Tetragonal CoPdNi6Ge4 from first principles

This crystal was built from PtNi3Ge2 (P4mm) by replacing Pt by Co, then making a 1 + 1 superlattice of Co and Pd (001) planes.

The geometry is from r2SCAN (VASP, 500 eV cutoff) under symmetry constraints. Values from PBEsol (VASP) and the machine-learned potential PET-OMat-S follow a separate relaxation.

Computing times, on virtual CPUs of a shared Intel Xeon server
Method | k-points | One run
r2SCAN (VASP) | 10×10×3 | not given
r2SCAN (GPAW) | 10×10×3 | 9 min on 8 CPUs
PBEsol (VASP) | 10×10×3 | not given
rSCAN (VASP) | 10×10×3 | not given
PET-OMat-S | n/a | under 1 s on 1 CPU
One run is the wall time to compute the 12-atom cell from scratch, at fixed geometry with those k-points, plus any analysis of its bands, orbitals and charges, which differs between methods.

The properties listed below are for a state with no moment on Co or Ni. The density of states is a broadened average over interpolated bands, and can be 20% or more from the value at the Fermi level itself.

The crystal is tetragonal (P4mm). Its primitive cell in extended XYZ format, in Å:
12
Lattice="3.4978 0 0 0 3.4978 0 0 0 12.158" pbc="T T T"
Ni 0 0 0.028
Ni 0 0 6.07
Ni 1.749 0 2.068
Ni 1.749 0 8.305
Ni 0 1.749 2.068
Ni 0 1.749 8.305
Ge 0 0 3.67
Ge 0 0 9.897
Ge 1.749 1.749 0.481
Ge 1.749 1.749 6.763
Pd 1.749 1.749 4.361
Co 1.749 1.749 10.371

At 0 K, PET-OMat-S finds no imaginary vibration in a supercell of 48 atoms.

Formation energy (eV/atom): r2SCAN gives −0.246, PBEsol gives −0.335, PET-OMat-S gives −0.275
Volume per atom (Å³): r2SCAN gives 12.40, PBEsol gives 12.26, PET-OMat-S gives 12.75
Bulk modulus (GPa): PET-OMat-S gives 166
Density of states within 0.4 eV of E_F (states/eV per atom): r2SCAN gives 0.44, PBEsol gives 0.48

It has no band gap in r2SCAN, and the states at the Fermi level are mainly Ni d and Co d.